Relaxed structures: Mg2CdZnTe4

In Mg2CdZnTe4, one Cd atom in 4 was replaced by Cu, In or Sb. All runs used one cell of 32 atoms, in which the atoms and the lattice relaxed.

Cu substituting for Cd in Mg2CdZnTe4 (I-42m), 1 in 4, relaxed in r2SCAN:
32
Lattice="-6.3793 -6.3793 0 -6.3617 6.3617 0 3.1808 -3.1808 -12.6843" pbc="T T T"
Mg -3.204 -6.421 -12.637
Mg -6.421 -3.204 -12.637
Mg 0.042 -3.176 -12.637
Mg -3.176 0.042 -12.637
Te -1.538 -4.841 -11.067
Te -4.841 -1.538 -11.067
Te 1.632 -1.632 -10.946
Te -1.632 1.632 -10.946
Zn 0 0 -9.561
Cd -3.19 -3.19 -9.473
Zn -6.37 -0.009 -9.505
Cu -3.181 3.181 -9.486
Te -7.978 -1.617 -8.096
Te -4.763 1.599 -8.096
Te -4.877 -4.877 -7.95
Te -1.502 -1.502 -7.95
Mg -6.422 -3.164 -6.386
Mg -9.526 -0.061 -6.386
Mg -3.215 0.043 -6.386
Mg -6.318 3.147 -6.386
Te -4.714 -1.666 -4.756
Te -8.027 1.648 -4.756
Te -1.689 1.689 -4.736
Te -4.673 4.673 -4.736
Zn -3.19 -3.19 -3.187
Cd -6.371 -0.009 -3.156
Cd 0 0 -3.221
Zn -3.181 3.181 -3.124
Te -4.722 -4.722 -1.636
Te -8.036 -1.675 -1.569
Te -1.657 -1.657 -1.636
Te -4.705 1.657 -1.569

Cu substituting for Cd in Mg2CdZnTe4 (I-42m), 1 in 4, relaxed in PBEsol:
32
Lattice="-6.3343 -6.3343 0 -6.3166 6.3166 0 3.1583 -3.1583 -12.599" pbc="T T T"
Mg -3.187 -6.381 -12.549
Mg -6.381 -3.187 -12.549
Mg 0.046 -3.147 -12.549
Mg -3.147 0.046 -12.549
Te -1.527 -4.807 -10.982
Te -4.807 -1.527 -10.982
Te 1.628 -1.628 -10.849
Te -1.628 1.628 -10.849
Zn 0 0 -9.505
Cd -3.167 -3.167 -9.41
Zn -6.325 -0.009 -9.436
Cu -3.158 3.158 -9.421
Te -7.93 -1.613 -8.064
Te -4.721 1.595 -8.064
Te -4.842 -4.842 -7.908
Te -1.493 -1.493 -7.908
Mg -6.379 -3.135 -6.345
Mg -9.452 -0.062 -6.345
Mg -3.199 0.045 -6.345
Mg -6.272 3.117 -6.345
Te -4.681 -1.653 -4.71
Te -7.97 1.635 -4.71
Te -1.676 1.676 -4.695
Te -4.641 4.641 -4.695
Zn -3.167 -3.167 -3.163
Cd 0 0 -3.202
Cd -6.325 -0.009 -3.133
Zn -3.158 3.158 -3.103
Te -4.69 -4.69 -1.636
Te -7.979 -1.662 -1.571
Te -1.644 -1.644 -1.636
Te -4.672 1.644 -1.571

In substituting for Cd in Mg2CdZnTe4 (I-42m), 1 in 4, relaxed in r2SCAN (doubtful: the k-mesh, or the interpolation on it, may be too coarse):
32
Lattice="-6.5124 -6.5124 0 -6.4221 6.4221 0 3.2111 -3.2111 -12.6332" pbc="T T T"
Te -1.618 -4.894 -11.112
Te -4.894 -1.618 -11.112
Te 1.577 -1.577 -10.986
Te -1.577 1.577 -10.986
Zn -6.467 -0.045 -9.694
Zn 0 0 -9.528
Cd -3.256 -3.256 -9.442
In -3.211 3.211 -9.058
Te -4.972 -4.972 -7.949
Te -1.541 -1.541 -7.949
Te -7.816 -1.394 -7.881
Te -5.118 1.304 -7.881
Mg -3.255 -6.439 -6.304
Mg -6.439 -3.255 -6.304
Mg -0.074 -3.258 -6.304
Mg -3.258 -0.074 -6.304
Te -1.702 1.702 -4.784
Te -4.721 4.721 -4.784
Te -4.756 -1.756 -4.658
Te -8.178 1.666 -4.658
Cd -6.467 -0.045 -3.159
Cd 0 0 -3.246
Zn -3.211 3.211 -3.175
Zn -3.256 -3.256 -3.062
Te -4.85 -4.85 -1.621
Te -8.176 -1.754 -1.634
Te -1.663 -1.663 -1.621
Te -4.758 1.664 -1.634
Mg -6.523 -3.309 -0.008
Mg -9.731 -0.101 -0.008
Mg -3.204 0.011 -0.008
Mg -6.411 3.218 -0.008

In substituting for Cd in Mg2CdZnTe4 (I-42m), 1 in 4, relaxed in PBEsol (doubtful: the k-mesh, or the interpolation on it, may be too coarse):
32
Lattice="-6.4679 -6.4679 0 -6.3795 6.3795 0 3.1897 -3.1897 -12.5366" pbc="T T T"
Te -1.618 -4.85 -11.043
Te -4.85 -1.618 -11.043
Te 1.583 -1.583 -10.858
Te -1.583 1.583 -10.858
Zn -6.424 -0.044 -9.682
Zn 0 0 -9.458
Cd -3.234 -3.234 -9.372
In -3.19 3.19 -8.908
Te -4.935 -4.935 -7.903
Te -1.532 -1.532 -7.903
Te -7.736 -1.357 -7.833
Te -5.111 1.268 -7.833
Mg -3.227 -6.389 -6.258
Mg -6.389 -3.227 -6.258
Mg -0.079 -3.241 -6.258
Mg -3.241 -0.079 -6.258
Te -1.691 1.691 -4.751
Te -4.689 4.689 -4.751
Te -4.726 -1.742 -4.6
Te -8.121 1.653 -4.6
Cd 0 0 -3.238
Zn -3.19 3.19 -3.161
Cd -6.424 -0.044 -3.122
Zn -3.234 -3.234 -3.026
Te -4.824 -4.824 -1.622
Te -8.127 -1.747 -1.632
Te -1.644 -1.644 -1.622
Te -4.721 1.659 -1.632
Mg -6.493 -3.302 -0.006
Mg -9.682 -0.114 -0.006
Mg -3.166 0.025 -0.006
Mg -6.354 3.214 -0.006

Sb substituting for Cd in Mg2CdZnTe4 (I-42m), 1 in 4, spin-polarized, relaxed in r2SCAN (doubtful: the k-mesh, or the interpolation on it, may be too coarse):
32
Lattice="-6.4756 -6.4756 0 -6.5083 6.5083 0 3.2542 -3.2542 -12.6452" pbc="T T T"
Te 1.418 -1.418 -11.109
Te -1.418 1.418 -11.109
Te -1.556 -4.92 -11.031
Te -4.92 -1.556 -11.031
Sb -3.254 3.254 -9.706
Zn -6.492 0.016 -9.536
Cd -3.238 -3.238 -9.448
Zn 0 0 -9.384
Te -4.931 -4.931 -7.885
Te -1.545 -1.545 -7.885
Te -7.92 -1.411 -7.863
Te -5.064 1.444 -7.863
Mg -6.466 -3.208 -6.293
Mg -9.717 0.043 -6.293
Mg -3.267 -0.01 -6.293
Mg -6.518 3.241 -6.293
Te -4.747 -1.729 -4.665
Te -1.718 1.718 -4.719
Te -8.237 1.761 -4.665
Te -4.791 4.791 -4.719
Cd -6.492 0.016 -3.253
Cd 0 0 -3.209
Zn -3.254 3.254 -3.151
Zn -3.238 -3.238 -3.067
Te -8.16 -1.651 -1.653
Te -4.824 1.684 -1.653
Te -4.815 -4.815 -1.575
Te -1.661 -1.661 -1.575
Mg -6.482 -3.19 -0.027
Mg -9.698 0.026 -0.027
Mg -3.286 0.007 -0.027
Mg -6.502 3.223 -0.027

Sb substituting for Cd in Mg2CdZnTe4 (I-42m), 1 in 4, spin-polarized, relaxed in PBEsol (doubtful: the k-mesh, or the interpolation on it, may be too coarse):
32
Lattice="-6.4569 -6.4569 0 -6.4844 6.4844 0 3.2422 -3.2422 -12.4976" pbc="T T T"
Te -1.563 -4.894 -10.913
Te -4.894 -1.563 -10.913
Te 1.434 -1.434 -10.927
Te -1.434 1.434 -10.927
Zn -6.471 0.014 -9.507
Sb -3.242 3.242 -9.441
Cd -3.228 -3.228 -9.339
Zn 0 0 -9.26
Te -4.913 -4.913 -7.802
Te -1.544 -1.544 -7.802
Te -7.887 -1.403 -7.816
Te -5.054 1.43 -7.816
Mg -6.45 -3.21 -6.221
Mg -9.694 0.035 -6.221
Mg -3.247 -0.007 -6.221
Mg -6.492 3.237 -6.221
Te -1.717 1.717 -4.659
Te -4.768 4.768 -4.659
Te -4.745 -1.712 -4.612
Te -8.196 1.74 -4.612
Cd -6.471 0.014 -3.189
Cd 0 0 -3.192
Zn -3.242 3.242 -3.112
Zn -3.228 -3.228 -3.045
Te -4.802 -4.802 -1.585
Te -8.14 -1.656 -1.63
Te -1.655 -1.655 -1.585
Te -4.801 1.683 -1.63
Mg -6.462 -3.197 -0.028
Mg -9.681 0.022 -0.028
Mg -3.26 0.005 -0.028
Mg -6.479 3.224 -0.028
